Relaxed structures from a DFT study of interstitial H in MoS2 (R3m)

They can include metastable forms and reference structures, such as a clean host or a free molecule. Learned potentials proposed many of the starting structures, and made any amorphous part.

A periodic cell (HMo16S32, charge +1), relaxed in HSE06:
49
Lattice="6.3508 -3.6667 -6.1949 0 7.3333 -6.1949 6.3508 3.6667 6.1949" pbc="T T T"
H 6.387 3.638 -8.988
S 1.585 6.401 -7.726
S 7.951 6.42 -7.732
S 6.36 3.646 -7.626
Mo 6.354 1.763 -6.197
Mo 4.72 4.591 -6.202
Mo 7.988 4.59 -6.195
Mo 3.178 7.323 -6.192
Mo 6.353 7.312 -6.192
Mo 9.528 7.323 -6.191
S 6.352 -1.849 -4.657
S 4.762 0.89 -4.652
S 3.17 3.652 -4.654
S 6.351 3.65 -4.702
S 1.59 6.398 -4.659
S 4.759 6.405 -4.654
S 7.946 6.407 -4.651
S 11.114 6.398 -4.658
S 7.944 0.889 -4.65
S 9.539 3.651 -4.649
S 4.753 -0.91 -1.54
S 0.001 1.814 -1.531
S 3.181 1.819 -1.532
S 6.352 1.821 -1.528
S 9.523 1.819 -1.532
S 1.604 4.546 -1.535
S 11.103 4.546 -1.536
S 4.766 4.566 -1.527
S 7.938 4.565 -1.528
S 3.2 7.314 -1.536
S 6.351 7.312 -1.533
S 9.503 7.314 -1.539
S 4.767 10.067 -1.531
Mo 1.597 2.727 0.004
Mo 4.765 2.731 0.009
Mo 7.941 2.731 0.008
Mo 11.109 2.727 0.004
Mo 3.176 5.482 0.007
Mo 6.353 5.483 0.008
Mo 9.531 5.483 0.004
Mo 4.773 8.226 0.004
Mo 7.933 8.226 0.003
Mo 6.352 10.982 0
S 3.18 1.815 1.545
S 6.353 1.813 1.542
S 9.526 1.816 1.545
S 4.765 4.566 1.544
S 7.943 4.567 1.543
S 6.354 7.313 1.545

A periodic cell (HMo16S32, net moment 1 μB), relaxed in HSE06:
49
Lattice="6.3508 -3.6667 -6.1949 0 7.3333 -6.1949 6.3508 3.6667 6.1949" pbc="T T T"
H 8.608 4.952 -9.744
S 6.345 -1.838 -7.725
S 4.758 0.911 -7.727
S 7.926 0.908 -7.712
S 3.169 3.663 -7.728
S 6.342 3.66 -7.715
S 9.512 3.658 -7.712
S 1.581 6.411 -7.727
S 4.748 6.409 -7.713
S 7.925 6.408 -7.713
S 11.1 6.407 -7.729
Mo 7.91 -0.924 -6.168
Mo 6.338 1.825 -6.182
Mo 9.512 1.826 -6.182
Mo 4.751 4.574 -6.182
Mo 7.928 4.576 -6.177
Mo 11.106 4.577 -6.189
Mo 3.155 7.31 -6.169
Mo 6.339 7.32 -6.185
Mo 9.519 7.326 -6.189
Mo 12.687 7.322 -6.196
S 6.318 -1.847 -4.655
S 4.744 0.907 -4.654
S 3.161 3.652 -4.653
S 1.56 6.391 -4.654
S 11.104 6.409 -4.653
S 7.927 0.919 -4.645
S 6.339 3.658 -4.645
S 9.522 3.659 -4.647
S 4.76 6.405 -4.646
S 7.931 6.414 -4.647
S 6.367 1.81 -1.562
S 4.752 4.608 -1.56
S 3.162 1.826 -1.501
S 9.526 1.821 -1.54
S 7.932 4.579 -1.543
S 6.34 7.338 -1.54
Mo 4.802 2.768 -0.071
Mo 7.938 2.738 -0.014
Mo 11.099 2.742 0
Mo 6.343 5.501 -0.012
Mo 9.517 5.492 -0.002
Mo 7.928 8.238 0.001
S 6.338 1.835 1.52
S 9.51 1.828 1.536
S 4.762 4.567 1.519
S 7.926 4.572 1.523
S 6.342 7.322 1.536
S 3.065 1.769 1.646

A periodic cell (HMo16S32, charge -1), relaxed in HSE06:
49
Lattice="6.3508 -3.6667 -6.1949 0 7.3333 -6.1949 6.3508 3.6667 6.1949" pbc="T T T"
H 8.392 4.829 -9.806
S 6.357 -1.834 -7.712
S 4.769 0.917 -7.724
S 7.937 0.906 -7.707
S 3.176 3.674 -7.726
S 6.353 3.667 -7.709
S 9.521 3.662 -7.714
S 1.586 6.423 -7.717
S 4.751 6.424 -7.702
S 7.937 6.406 -7.717
S 11.108 6.41 -7.725
Mo 6.349 1.827 -6.179
Mo 4.757 4.582 -6.179
Mo 7.942 4.581 -6.175
Mo 11.113 4.58 -6.186
Mo 9.524 7.325 -6.187
Mo 12.687 7.322 -6.186
Mo 7.932 -0.938 -6.144
Mo 3.143 7.34 -6.148
S 4.75 0.911 -4.655
S 3.166 3.661 -4.651
S 4.771 6.419 -4.651
S 6.319 -1.847 -4.648
S 7.943 0.923 -4.643
S 6.349 3.665 -4.643
S 9.533 3.655 -4.646
S 1.559 6.398 -4.642
S 7.935 6.423 -4.645
S 11.105 6.408 -4.647
S 6.385 1.804 -1.577
S 4.756 4.619 -1.573
S 3.149 1.822 -1.516
S 9.534 1.82 -1.541
S 7.94 4.586 -1.548
S 6.346 7.344 -1.541
Mo 4.801 2.757 -0.129
Mo 6.361 0.001 0.002
Mo 7.941 2.743 -0.022
Mo 11.1 2.744 0
Mo 3.178 5.496 0.006
Mo 6.346 5.503 -0.019
Mo 9.524 5.5 -0.004
Mo 7.93 8.242 0.003
S 9.505 1.83 1.537
S 6.317 1.851 1.508
S 4.763 4.529 1.502
S 7.928 4.575 1.513
S 6.347 7.318 1.538
S 3.009 1.736 1.743

A periodic cell (HMo16S32, charge +1), relaxed in DD-RSH-CAM:
49
Lattice="6.3508 -3.6667 -6.1949 0 7.3333 -6.1949 6.3508 3.6667 6.1949" pbc="T T T"
H 6.387 3.639 -8.983
S 1.584 6.401 -7.726
S 7.951 6.421 -7.732
S 6.36 3.646 -7.62
Mo 6.355 1.761 -6.198
Mo 4.719 4.591 -6.203
Mo 7.989 4.591 -6.196
Mo 3.178 7.323 -6.192
Mo 6.353 7.312 -6.192
Mo 9.528 7.322 -6.191
S 6.352 -1.849 -4.657
S 4.761 0.89 -4.652
S 7.944 0.888 -4.65
S 3.17 3.653 -4.654
S 6.351 3.65 -4.704
S 1.59 6.398 -4.659
S 4.759 6.405 -4.655
S 7.946 6.408 -4.652
S 11.114 6.398 -4.659
S 9.539 3.651 -4.65
S 4.753 -0.909 -1.54
S 0.001 1.813 -1.531
S 3.181 1.819 -1.532
S 6.352 1.821 -1.528
S 9.523 1.819 -1.532
S 1.604 4.545 -1.535
S 11.102 4.546 -1.536
S 4.766 4.566 -1.527
S 7.938 4.565 -1.528
S 3.201 7.314 -1.536
S 6.351 7.312 -1.533
S 9.502 7.314 -1.539
S 4.768 10.067 -1.531
Mo 1.597 2.727 0.004
Mo 4.765 2.731 0.009
Mo 7.941 2.731 0.008
Mo 11.109 2.727 0.004
Mo 3.176 5.482 0.007
Mo 6.353 5.483 0.008
Mo 9.531 5.483 0.004
Mo 4.774 8.226 0.004
Mo 7.932 8.226 0.003
Mo 6.352 10.982 0
S 3.18 1.815 1.544
S 6.353 1.813 1.542
S 9.526 1.816 1.544
S 4.765 4.566 1.544
S 7.943 4.567 1.542
S 6.354 7.313 1.545

A periodic cell (HMo16S32, net moment 1 μB), relaxed in DD-RSH-CAM:
49
Lattice="6.3508 -3.6667 -6.1949 0 7.3333 -6.1949 6.3508 3.6667 6.1949" pbc="T T T"
H 8.608 4.951 -9.742
S 6.345 -1.837 -7.725
S 4.758 0.911 -7.727
S 7.926 0.908 -7.711
S 3.169 3.663 -7.727
S 6.341 3.66 -7.714
S 9.512 3.658 -7.711
S 1.581 6.411 -7.727
S 4.748 6.409 -7.712
S 7.925 6.408 -7.712
S 11.1 6.408 -7.729
Mo 7.91 -0.924 -6.168
Mo 6.338 1.824 -6.182
Mo 9.511 1.826 -6.182
Mo 4.751 4.573 -6.182
Mo 7.928 4.576 -6.177
Mo 11.106 4.578 -6.189
Mo 3.155 7.31 -6.169
Mo 6.339 7.32 -6.185
Mo 9.519 7.326 -6.189
Mo 12.687 7.322 -6.196
S 6.318 -1.847 -4.656
S 4.744 0.907 -4.655
S 3.161 3.652 -4.653
S 1.56 6.391 -4.654
S 11.104 6.41 -4.653
S 7.927 0.919 -4.645
S 6.339 3.658 -4.645
S 9.522 3.66 -4.648
S 4.76 6.404 -4.647
S 7.931 6.414 -4.647
S 6.367 1.809 -1.563
S 4.751 4.609 -1.561
S 3.162 1.826 -1.5
S 9.526 1.821 -1.54
S 7.932 4.579 -1.543
S 6.34 7.338 -1.54
Mo 4.803 2.768 -0.072
Mo 7.938 2.738 -0.014
Mo 11.099 2.742 0
Mo 6.343 5.501 -0.012
Mo 9.517 5.492 -0.002
Mo 7.928 8.238 0.001
S 6.338 1.835 1.52
S 9.51 1.828 1.536
S 4.762 4.567 1.519
S 7.926 4.572 1.522
S 6.342 7.322 1.536
S 3.065 1.769 1.645

A periodic cell (HMo16S32, charge -1), relaxed in DD-RSH-CAM:
49
Lattice="6.3508 -3.6667 -6.1949 0 7.3333 -6.1949 6.3508 3.6667 6.1949" pbc="T T T"
H 8.393 4.828 -9.8
S 6.358 -1.834 -7.712
S 4.769 0.917 -7.723
S 7.937 0.906 -7.707
S 3.176 3.674 -7.726
S 6.353 3.667 -7.709
S 9.521 3.662 -7.714
S 1.586 6.424 -7.718
S 4.751 6.423 -7.703
S 7.936 6.406 -7.717
S 11.108 6.41 -7.724
Mo 6.349 1.828 -6.179
Mo 4.756 4.582 -6.179
Mo 7.942 4.581 -6.175
Mo 11.113 4.58 -6.186
Mo 9.523 7.325 -6.186
Mo 12.688 7.322 -6.187
Mo 7.933 -0.937 -6.144
Mo 3.145 7.34 -6.148
S 4.749 0.91 -4.656
S 3.165 3.661 -4.652
S 4.771 6.419 -4.652
S 6.32 -1.847 -4.649
S 7.942 0.923 -4.643
S 6.348 3.665 -4.644
S 9.533 3.654 -4.646
S 1.56 6.399 -4.642
S 7.935 6.423 -4.645
S 11.105 6.409 -4.648
S 6.384 1.805 -1.576
S 4.756 4.618 -1.572
S 3.15 1.822 -1.515
S 9.534 1.819 -1.541
S 7.94 4.586 -1.547
S 6.345 7.344 -1.541
Mo 4.801 2.758 -0.127
Mo 6.36 0.001 0.002
Mo 7.941 2.742 -0.022
Mo 11.1 2.743 -0.001
Mo 3.177 5.495 0.006
Mo 6.346 5.503 -0.019
Mo 9.524 5.5 -0.004
Mo 7.93 8.242 0.002
S 9.505 1.83 1.537
S 6.317 1.85 1.508
S 4.763 4.529 1.501
S 7.928 4.575 1.512
S 6.348 7.319 1.538
S 3.01 1.736 1.74

A periodic cell (HMo16S32, charge +1), relaxed in HSE06:
49
Lattice="6.3508 -3.6667 -6.1949 0 7.3333 -6.1949 6.3508 3.6667 6.1949" pbc="T T T"
S 6.36 -1.82 -7.727
S 4.774 0.926 -7.723
S 7.937 0.906 -7.734
S 3.189 3.673 -7.727
S 6.342 3.677 -7.732
S 9.539 3.686 -7.626
Mo 4.778 -0.907 -6.186
Mo 3.19 1.843 -6.187
Mo 6.368 1.844 -6.192
Mo 1.61 4.589 -6.191
Mo 4.772 4.589 -6.191
Mo 7.908 4.621 -6.195
S 6.364 -1.821 -4.65
S 4.78 0.929 -4.653
S 7.951 0.919 -4.654
S 3.191 3.675 -4.65
S 6.355 3.678 -4.651
S 9.541 3.675 -4.702
S 1.601 6.426 -4.657
S 4.78 6.426 -4.658
S 7.946 6.435 -4.649
S 11.136 6.435 -4.65
H 3.182 7.379 -2.793
S 1.604 -0.904 -1.531
S 4.775 -0.903 -1.531
S 7.943 -0.884 -1.536
S 11.138 -0.882 -1.535
S 3.19 1.84 -1.531
S 6.369 1.846 -1.533
S 9.54 1.847 -1.527
S 4.792 4.574 -1.539
S 7.954 4.593 -1.528
S 6.389 7.344 -1.536
Mo 0.015 0.018 0.004
Mo 3.19 0.008 0
Mo 6.366 0.019 0.004
Mo 9.541 0.008 0.007
Mo 1.596 2.756 0.003
Mo 4.787 2.755 0.003
Mo 7.952 2.759 0.008
Mo 3.19 5.458 -0.008
Mo 6.363 5.511 0.004
Mo 4.822 8.287 -0.002
S 3.19 1.845 1.536
S 6.367 1.846 1.545
S 9.54 1.843 1.544
S 4.778 4.586 1.541
S 7.95 4.595 1.543
S 6.375 7.345 1.543

A periodic cell (HMo16S32, charge +1), relaxed in DD-RSH-CAM:
49
Lattice="6.3508 -3.6667 -6.1949 0 7.3333 -6.1949 6.3508 3.6667 6.1949" pbc="T T T"
S 6.36 -1.82 -7.727
S 4.773 0.926 -7.723
S 3.189 3.673 -7.727
S 6.341 3.677 -7.732
S 9.539 3.686 -7.62
Mo 4.778 -0.907 -6.186
Mo 3.19 1.843 -6.187
Mo 6.368 1.844 -6.192
Mo 1.61 4.589 -6.191
Mo 4.772 4.589 -6.192
Mo 7.907 4.622 -6.196
S 6.364 -1.821 -4.651
S 4.78 0.929 -4.653
S 7.951 0.919 -4.655
S 3.191 3.675 -4.651
S 6.355 3.678 -4.652
S 9.541 3.675 -4.704
S 1.601 6.426 -4.657
S 4.78 6.426 -4.659
S 11.136 6.435 -4.65
S 7.946 6.435 -4.65
H 3.181 7.378 -2.788
S 1.604 -0.904 -1.531
S 4.775 -0.903 -1.531
S 7.943 -0.883 -1.536
S 11.139 -0.881 -1.535
S 3.19 1.84 -1.531
S 6.369 1.846 -1.533
S 9.54 1.847 -1.527
S 1.586 4.572 -1.54
S 4.792 4.574 -1.539
S 7.954 4.593 -1.528
S 6.389 7.344 -1.536
Mo 0.015 0.018 0.004
Mo 3.19 0.008 0
Mo 6.366 0.02 0.004
Mo 9.541 0.008 0.007
Mo 1.596 2.756 0.003
Mo 4.787 2.755 0.003
Mo 7.952 2.759 0.008
Mo 3.19 5.457 -0.008
Mo 6.363 5.511 0.004
Mo 4.824 8.288 -0.003
S 3.19 1.845 1.536
S 6.367 1.846 1.545
S 9.54 1.843 1.544
S 4.778 4.585 1.541
S 7.95 4.595 1.542
S 6.375 7.345 1.543

A periodic cell (HMo16S32, atomic moments summing to 0.8 μB), relaxed in r2SCAN+rVV10:
49
Lattice="6.3508 -3.6667 -6.1949 0 7.3333 -6.1949 6.3508 3.6667 6.1949" pbc="T T T"
H 6.983 2.2 -9.724
S 7.935 6.407 -7.754
S 7.925 0.907 -7.728
S 6.332 3.664 -7.729
S 9.509 3.66 -7.747
Mo 7.929 -0.929 -6.184
Mo 6.341 1.828 -6.177
Mo 9.518 1.829 -6.188
Mo 4.748 4.581 -6.185
Mo 7.928 4.579 -6.187
Mo 11.099 4.574 -6.197
Mo 9.509 7.328 -6.198
Mo 12.677 7.326 -6.172
S 4.748 6.425 -4.652
S 6.339 -1.832 -4.628
S 4.75 0.911 -4.627
S 7.933 0.908 -4.63
S 3.168 3.659 -4.628
S 6.338 3.669 -4.628
S 9.514 3.662 -4.634
S 7.921 6.415 -4.639
S 11.08 6.407 -4.64
S 1.486 6.361 -4.532
S 4.773 -0.93 -1.579
S 11.106 -0.918 -1.551
S 6.344 1.833 -1.563
S 9.52 1.832 -1.552
S 3.166 1.855 -1.579
S 4.751 4.59 -1.559
S 7.931 4.584 -1.552
S 6.342 7.332 -1.553
S 12.689 1.827 -1.54
S 11.104 4.581 -1.539
S 9.509 7.331 -1.537
S 7.923 10.079 -1.525
Mo 3.208 0.017 -0.067
Mo 6.348 -0.007 -0.013
Mo 7.929 2.746 -0.003
Mo 11.103 2.743 0.011
Mo 4.756 2.753 -0.011
Mo 6.34 5.491 0
Mo 9.514 5.495 0.012
Mo 7.915 8.234 0.025
S 3.175 1.818 1.54
S 6.339 1.826 1.543
S 9.508 1.826 1.558
S 4.754 4.574 1.556
S 7.923 4.572 1.561
S 6.322 7.311 1.56
